Relaxed structures: Ba6Ga5N

One point defect at a time was put into Ba6Ga5N: Ga vacancy (3-fold site); N-on-Ga antisite (4-fold site); O interstitial. The perfect cell has 24 atoms. Its lattice was held, and the atoms relaxed.

Ba6Ga5N (R-3c), relaxed in r2SCAN:
{"group": "R-3c", "cell": {"a": 7.902, "c": 41.96}, "sites": [["Ba", "36f", 0.008, 0.4427, 0.7025], ["Ga", "12c", 0, 0, 0.1982], ["Ga", "18e", 0, 0.1998, 0.25], ["N", "6b", 0, 0, 0]]}

Ba6Ga5N (R-3c), relaxed in PBEsol:
{"group": "R-3c", "cell": {"a": 7.777, "c": 41.233}, "sites": [["Ba", "36f", 0.0063, 0.4416, 0.2024], ["Ga", "12c", 0, 0, 0.1973], ["Ga", "18e", 0, 0.2023, 0.75], ["N", "6b", 0, 0, 0]]}

Ba6Ga5N (R-3c), relaxed in r2SCAN+D3(BJ)+SOC:
{"group": "R-3c", "cell": {"a": 7.844, "c": 41.659}, "sites": [["Ba", "36f", 0.0065, 0.4428, 0.2025], ["Ga", "12c", 0, 0, 0.198], ["Ga", "18e", 0, 0.2004, 0.75], ["N", "6b", 0, 0, 0]]}

A neutral Ga vacancy (3-fold site) in Ba6Ga5N (R-3c), 24-atom cell, relaxed in r2SCAN:
{"group": "R3", "cell": {"a": 7.902, "c": 41.96}, "sites": [["Ba", "9b", 0.0064, 0.5643, 0.2023], ["Ba", "9b", 0.0097, 0.4331, 0.7029], ["Ba", "9b", 0.1077, 0.7584, 0.6293], ["Ba", "9b", 0.1085, 0.3414, 0.131], ["Ga", "3a", 0, 0, 0.1984], ["Ga", "3a", 0, 0, 0.3026], ["Ga", "3a", 0, 0, 0.8033], ["Ga", "9b", 0.0031, 0.2022, 0.2503], ["Ga", "9b", 0.1379, 0.667, 0.4169], ["N", "3a", 0, 0, 0.0013], ["N", "3a", 0, 0, 0.4993]]}

A neutral Ga vacancy (3-fold site) in Ba6Ga5N (R-3c), 24-atom cell, relaxed in PBEsol:
{"group": "R3", "cell": {"a": 7.777, "c": 41.233}, "sites": [["Ba", "9b", 0.0065, 0.442, 0.2025], ["Ba", "9b", 0.0128, 0.5735, 0.7032], ["Ba", "9b", 0.0988, 0.341, 0.6304], ["Ba", "9b", 0.1085, 0.7703, 0.1312], ["Ga", "3a", 0, 0, 0.1962], ["Ga", "3a", 0, 0, 0.6965], ["Ga", "3a", 0, 0, 0.8025], ["Ga", "9b", 0.0004, 0.8021, 0.2504], ["Ga", "9b", 0.1307, 0.4628, 0.4163], ["N", "3a", 0, 0, 0.5006], ["N", "3a", 0, 0, 0.9993]]}

A neutral N-on-Ga antisite (4-fold site) in Ba6Ga5N (R-3c), 24-atom cell, relaxed in r2SCAN:
{"group": "C2", "cell": {"a": 13.687, "b": 7.902, "c": 14.712, "beta": 108.07}, "sites": [["Ba", "4c", 0.0495, 0.8008, 0.6431], ["Ba", "4c", 0.0513, 0.2001, 0.1426], ["Ba", "4c", 0.1739, 0.4537, 0.3626], ["Ba", "4c", 0.1758, 0.552, 0.8637], ["Ba", "4c", 0.2332, 0.0407, 0.8513], ["Ba", "4c", 0.2392, 0.9736, 0.358], ["Ga", "2a", 0, 0.5632, 0], ["Ga", "4c", 0.0481, 0.255, 0.646], ["Ga", "4c", 0.0536, 0.7614, 0.1593], ["Ga", "4c", 0.0992, 0.8645, 0.9997], ["Ga", "4c", 0.1013, 0.1351, 0.5014], ["N", "2b", 0, 0.3462, 0.5], ["N", "4c", 0.2472, 0.7585, 0.7461]]}

A neutral N-on-Ga antisite (4-fold site) in Ba6Ga5N (R-3c), 24-atom cell, relaxed in PBEsol:
{"group": "C2", "cell": {"a": 13.47, "b": 7.777, "c": 14.459, "beta": 108.09}, "sites": [["Ba", "4c", 0.0489, 0.3008, 0.1425], ["Ba", "4c", 0.0504, 0.6986, 0.6433], ["Ba", "4c", 0.1727, 0.9567, 0.8618], ["Ba", "4c", 0.1752, 0.0491, 0.3629], ["Ba", "4c", 0.2325, 0.5411, 0.3514], ["Ba", "4c", 0.2392, 0.4734, 0.8582], ["Ga", "2b", 0, 0.0587, 0.5], ["Ga", "4c", 0.0491, 0.7562, 0.1495], ["Ga", "4c", 0.0541, 0.26, 0.6618], ["Ga", "4c", 0.1006, 0.3638, 0.4997], ["Ga", "4c", 0.1023, 0.6367, 0.0013], ["N", "2a", 0, 0.8518, 0], ["N", "4c", 0.247, 0.2584, 0.2457]]}

A neutral O interstitial in Ba6Ga5N (R-3c), 24-atom cell, relaxed in r2SCAN:
{"group": "R3", "cell": {"a": 7.902, "c": 41.96}, "sites": [["Ba", "9b", 0.0088, 0.5634, 0.2018], ["Ba", "9b", 0.1158, 0.7715, 0.6327], ["Ba", "9b", 0.1237, 0.3439, 0.0391], ["Ba", "9b", 0.1362, 0.367, 0.1249], ["Ga", "3a", 0, 0, 0.1987], ["Ga", "3a", 0, 0, 0.302], ["Ga", "3a", 0, 0, 0.6982], ["Ga", "3a", 0, 0, 0.8008], ["Ga", "9b", 0.0006, 0.1997, 0.2505], ["Ga", "9b", 0.0465, 0.8336, 0.7494], ["N", "3a", 0, 0, 0.0003], ["N", "3a", 0, 0, 0.5022], ["O", "3a", 0, 0, 0.4179]]}

A neutral O interstitial in Ba6Ga5N (R-3c), 24-atom cell, relaxed in PBEsol:
{"group": "R3", "cell": {"a": 7.777, "c": 41.233}, "sites": [["Ba", "9b", 0.0094, 0.5615, 0.7007], ["Ba", "9b", 0.0112, 0.4545, 0.2943], ["Ba", "9b", 0.0321, 0.4666, 0.2083], ["Ba", "9b", 0.1108, 0.7708, 0.1315], ["Ga", "3a", 0, 0, 0.1983], ["Ga", "3a", 0, 0, 0.3029], ["Ga", "3a", 0, 0, 0.6971], ["Ga", "3a", 0, 0, 0.8025], ["Ga", "9b", 0.1322, 0.4648, 0.4162], ["Ga", "9b", 0.1609, 0.7085, 0.9174], ["N", "3a", 0, 0, 0.4974], ["N", "3a", 0, 0, 0.9996], ["O", "3a", 0, 0, 0.5818]]}

A neutral O interstitial in Ba6Ga5N (R-3c), 24-atom cell, relaxed in r2SCAN+D3(BJ)+SOC:
{"group": "R3", "cell": {"a": 7.844, "c": 41.659}, "sites": [["Ba", "9b", 0.0095, 0.5605, 0.7007], ["Ba", "9b", 0.0116, 0.4577, 0.2942], ["Ba", "9b", 0.0316, 0.469, 0.2081], ["Ba", "9b", 0.1118, 0.7716, 0.1314], ["Ga", "3a", 0, 0, 0.199], ["Ga", "3a", 0, 0, 0.3019], ["Ga", "3a", 0, 0, 0.6979], ["Ga", "3a", 0, 0, 0.8018], ["Ga", "9b", 0.1338, 0.4665, 0.4163], ["Ga", "9b", 0.1661, 0.713, 0.9172], ["N", "3a", 0, 0, 0.4976], ["N", "3a", 0, 0, 0.9997], ["O", "3a", 0, 0, 0.5824]]}
